Relaxed structures: PbCaTi2O6

In PbCaTi2O6, every Ti atom was replaced by Zr or Sn. Each began in the structure of PbCaTi2O6, and the atoms and the lattice relaxed within its symmetry.

PbCaSn2O6 (P4/mmm), unstable to distortion according to a learned potential, relaxed in PBE (Quantum ESPRESSO):
{"group": "P4/mmm", "cell": {"a": 4.093, "c": 8.189}, "sites": [["Ca", "1d", 0.5, 0.5, 0.5], ["O", "1a", 0, 0, 0], ["O", "1b", 0, 0, 0.5], ["O", "4i", 0, 0.5, 0.2595], ["Pb", "1c", 0.5, 0.5, 0], ["Sn", "2g", 0, 0, 0.2526]]}

PbCaSn2O6 (P4/mmm), held on the lattice of PbCaTi2O6, relaxed in PBE (Quantum ESPRESSO):
{"group": "P4/mmm", "cell": {"a": 3.923, "c": 7.859}, "sites": [["Ca", "1d", 0.5, 0.5, 0.5], ["O", "1a", 0, 0, 0], ["O", "1b", 0, 0, 0.5], ["O", "4i", 0, 0.5, 0.2604], ["Pb", "1c", 0.5, 0.5, 0], ["Sn", "2g", 0, 0, 0.2521]]}
